Crystal record: Ho3Ni2B3C3 (P63/m)

The starting structure is that of Gd3Mn2C6 (P63/m), with Gd replaced by Ho, Mn replaced by Ni, and the C on one of its sites replaced by B.

VASP relaxed the atoms and the lattice in PBE, with PBE PAW potentials (B, C, Ni_pv, Ho_3), a 520 eV cutoff, Gaussian smearing of 0.1 eV and 4×4×6 k-points along the computed cell's own vectors. The spins are collinear and spin–orbit coupling is left out, so no moment has an orbital part. An atom's moment is the part within a sphere round it, so the atoms' moments needn't add up to the cell's.

Computing times, on virtual CPUs of a shared server
Method | k-points | Work | Runs | Total CPU time
PBE (VASP) | 4×4×6 | 1 cell of 22 atoms, relaxed | 4 | 94 min
A total includes any relaxation, mostly from another method's geometry, and further runs for band edges, spin states, other properties or references, whose cells and meshes can differ.

The 4f electrons of Ho are frozen in the core, as in Ho³⁺, so no computed moment includes theirs. By Hund's rules the free ion has 10 μB, from spin and orbit together, and a crystal's field can lower that. The PBE formation energy is against the pure elements, each relaxed by the same method, and has no fitted corrections. In a test on known compounds, such values lay typically 0.05 eV per atom from measured enthalpies, and over 0.18 in one case of ten. It doesn't show whether the crystal is stable against other compounds.

The crystal is hexagonal, P63/m (No. 176), with a = 8.214 Å, c = 4.902 Å. These and the sites are of the conventional cell, and the computed one has 22 atoms.

Element | Site | Position | Spin moment in PBE, without the 4f electrons of Ho (μB)
B | 6h | 0.0321, 0.2205, 1/4 | 0.00
C | 6h | 0.1181, 0.4233, 1/4 | 0.00
Ni | 2b | 0, 0, 0 | 0.00
Ni | 2c | 1/3, 2/3, 1/4 | 0.00
Ho | 6h | 0.6634, 0.0425, 1/4 | 0.00

Property | Method and value
Net spin moment of the 22-atom cell, without the 4f electrons of Ho | PBE gives 0.00 μB
Formation energy | PBE gives −0.362 eV/atom
Volume | PBE gives 13.02 Å³ per atom

In PBE the state given has no atom with a moment of 0.1 μB or more, and no gap or one of under 0.1 eV. Its spins started with sizes of 1.5 μB on Ni. The crystal was first relaxed from a start with parallel spins, and two other patterns of signs were then tried at that geometry. Both ended with much the same moments as the first. An order that wasn't tried may lie lower. The relaxation kept the symmetry of the atoms and their starting spins. Any distortions of under 0.02 Å were then averaged out.